Relaxed structures: SnCN2H5I3

In SnCN2H5I3, a fraction x of the I atoms was replaced by Br. Every composition used one cell of 12 atoms with 3 of these sites, and the atoms and the lattice relaxed.

SnCN2H5I3 (Amm2), unstable to distortion according to a learned potential, relaxed in LDA (VASP):
{"group": "Amm2", "cell": {"a": 6.27, "b": 8.562, "c": 8.7}, "sites": [["C", "2a", 0, 0, 0.0873], ["H", "2a", 0, 0, 0.9605], ["H", "4c", 0.1958, 0, 0.2754], ["H", "4c", 0.3191, 0, 0.0917], ["I", "2a", 0, 0, 0.581], ["I", "4e", 0.5, 0.2321, 0.8879], ["N", "4c", 0.1834, 0, 0.1574], ["Sn", "2b", 0.5, 0, 0.6198]]}

SnCN2H5I3 (Amm2), unstable to distortion according to a learned potential, relaxed in PBEsol+D3 (SIESTA):
{"group": "Amm2", "cell": {"a": 6.278, "b": 8.501, "c": 8.799}, "sites": [["C", "2a", 0, 0, 0.0863], ["H", "2a", 0, 0, 0.9583], ["H", "4c", 0.1968, 0, 0.2757], ["H", "4c", 0.3229, 0, 0.0918], ["I", "2a", 0, 0, 0.5806], ["I", "4e", 0.5, 0.233, 0.8885], ["N", "4c", 0.1858, 0, 0.1575], ["Sn", "2b", 0.5, 0, 0.6212]]}

SnCN2H5I2Br (Pm), unstable to distortion according to a learned potential, relaxed in PBEsol+D3 (SIESTA):
{"group": "Pm", "cell": {"a": 5.753, "b": 6.266, "c": 6.116, "beta": 94.36}, "sites": [["Br", "1b", 0.1776, 0.5, 0.3658], ["C", "1a", 0.0733, 0, 0.9024], ["H", "1a", 0.9417, 0, 0.0299], ["H", "2c", 0.068, 0.3225, 0.8908], ["H", "2c", 0.2593, 0.1999, 0.7077], ["I", "1a", 0.6019, 0, 0.4271], ["I", "1b", 0.6544, 0.5, 0.9216], ["N", "2c", 0.1464, 0.1866, 0.8326], ["Sn", "1b", 0.677, 0.5, 0.4177]]}

SnCN2H5IBr2 (Pm), unstable to distortion according to a learned potential, relaxed in PBEsol+D3 (SIESTA):
{"group": "Pm", "cell": {"a": 5.799, "b": 5.931, "c": 6.179, "beta": 95.52}, "sites": [["Br", "1a", 0.3993, 0, 0.5136], ["Br", "1b", 0.8131, 0.5, 0.6379], ["C", "1a", 0.928, 0, 0.1131], ["H", "1a", 0.0639, 0, 0.9949], ["H", "2c", 0.7374, 0.2108, 0.2968], ["H", "2c", 0.9353, 0.3378, 0.1226], ["I", "1b", 0.3389, 0.5, 0.0561], ["N", "2c", 0.8523, 0.1968, 0.1777], ["Sn", "1b", 0.3336, 0.5, 0.5634]]}

SnCN2H5Br3 (Amm2), unstable to distortion according to a learned potential, relaxed in LDA (VASP):
{"group": "Amm2", "cell": {"a": 5.959, "b": 7.862, "c": 8.342}, "sites": [["Br", "2a", 0, 0, 0.5781], ["Br", "4e", 0.5, 0.2338, 0.891], ["C", "2a", 0, 0, 0.0845], ["H", "2a", 0, 0, 0.9523], ["H", "4c", 0.2057, 0, 0.2807], ["H", "4c", 0.3338, 0, 0.088], ["N", "4c", 0.1925, 0, 0.1577], ["Sn", "2b", 0.5, 0, 0.6235]]}

SnCN2H5Br3 (Amm2), unstable to distortion according to a learned potential, relaxed in PBEsol+D3 (SIESTA):
{"group": "Amm2", "cell": {"a": 5.973, "b": 7.767, "c": 8.499}, "sites": [["Br", "2a", 0, 0, 0.5741], ["Br", "4e", 0.5, 0.2345, 0.8923], ["C", "2a", 0, 0, 0.0841], ["H", "2a", 0, 0, 0.9517], ["H", "4c", 0.2067, 0, 0.2802], ["H", "4c", 0.337, 0, 0.0884], ["N", "4c", 0.1948, 0, 0.158], ["Sn", "2b", 0.5, 0, 0.6253]]}
